K2Tl2Cl3F3 (R3m)

K2Tl2Cl3F3 was modelled from Cs2Tl2Cl3F3 (R3m; itself made from CsTlCl3 by substitution) by replacing Cs by K.

Method
Structure relaxed by PBE in a DFT program. Also run on that structure: the hybrid HSE06. Relaxed separately: the machine-learned potential PET-MAD-S 1.6.

A machine-learned potential finds that this structure, once disturbed, distorts and gains at least 40 meV per atom. Spin-orbit coupling is left out of the properties listed below, though the crystal holds Tl.

Structure
data_K2Tl2Cl3F3
_symmetry_space_group_name_H-M 'R3m'
_symmetry_Int_Tables_number 160
_cell_length_a 7.408
_cell_length_b 7.408
_cell_length_c 17.563
_cell_angle_alpha 90
_cell_angle_beta 90
_cell_angle_gamma 120
loop_
_atom_site_label
_atom_site_fract_x
_atom_site_fract_y
_atom_site_fract_z
F1 0.1332 0.2665 0.0937
Cl1 0.0033 0.5016 0.2645
K1 0 0 0.7401
K2 0 0 0.2121
Tl1 0 0 0.4616
Tl2 0 0 0.0118

Stability
At 0 K, PBE finds it unstable, with imaginary vibration at the zone centre (down to 68i cm⁻¹).

Properties
Band gap (eV): PBE gives 2.26, HSE06 gives 3.25
Formation energy (eV/atom): PBE gives −1.741, PET-MAD-S 1.6 gives −1.946
Volume per atom (Å³): PBE gives 27.83, PET-MAD-S 1.6 gives 25.55
Harmonic-mean electron mass (m_e): PBE gives 0.745
Harmonic-mean hole mass (m_e): PBE gives 1.34
Mean electronic permittivity: PBE gives 3.06

In PBE the gap is indirect; the valence edge is mainly Tl s and F p. r2SCAN in a DFT program disagrees on the harmonic-mean electron mass, giving 0.960 m_e.

Computing times, on virtual CPUs of a shared Intel Xeon (Granite Rapids) server
Method | k-points | One run
PBE | 4×4×4 | 65 s on 1 CPU
r2SCAN | 4×4×4 | 38 s on 1 CPU
HSE06 | 2×2×2 | 1.9 min on 1 CPU
PET-MAD-S 1.6 | n/a | under 1 s on 1 CPU
One run is the wall time to compute the 10-atom cell from scratch, at fixed geometry with those k-points, plus any analysis of its bands, orbitals and charges, which differs between methods.